Tetragonal Ni2Cu2AlIn3 from first principles

Ni2Cu2AlIn3 was built from NiCuAl2 (P4/mmm; itself made from NiAl by substitution) by replacing 75% of the Al by In in an ordered pattern.

How was it computed?
We optimised the atoms and lattice with plane-wave PBE in VASP, keeping the symmetry. For comparison we relaxed it with the machine-learned potential SevenNet-0.

Computing times, on virtual CPUs of a shared server
Method | k-points | One run
PBE (VASP) | 9×9×9 | 2.9 min on 2 CPUs
SevenNet-0 | n/a | under 1 s on 1 CPU
One run is the wall time to compute the 8-atom cell from scratch, at fixed geometry with those k-points, plus any analysis of its bands, orbitals and charges, which differs between methods.

The density of states is a broadened average over interpolated bands, and can be 20% or more from the value at the Fermi level itself. The properties listed below are for a state with no moment on Ni.

Where are the atoms?
The crystal is tetragonal (I4mm). Its primitive cell in POSCAR format:
Ni2Cu2AlIn3
1.0
0 4.4409 0
0 0 4.4409
6.3271 -2.2204 -2.2204
In Al Ni Cu
3 1 2 2
Direct
0.6174 0.1174 0.2347
0.1242 0.6242 0.2484
0.8783 0.3783 0.7565
0.3846 0.8846 0.7692
0.9872 0.9872 0.9744
0.4872 0.4872 0.9744
0.7606 0.7606 0.5212
0.2606 0.2606 0.5212

What does the calculation predict?
Method | Formation energy (eV/atom) | Volume per atom (Å³) | Density of states within 0.4 eV of E_F (states/eV per atom)
PBE | −0.069 | 15.60 | 0.28
SevenNet-0 | −0.129 | 15.50 | n/a

It has no band gap in PBE.

What is known of its stability?
At 0 K, SevenNet-0 finds it unstable, with imaginary vibration at the zone centre (down to 30i cm⁻¹). Its PBE energy of mixing from NiCuAl2 and NiCuIn2 in the P4/mmm structure is +30 meV/atom.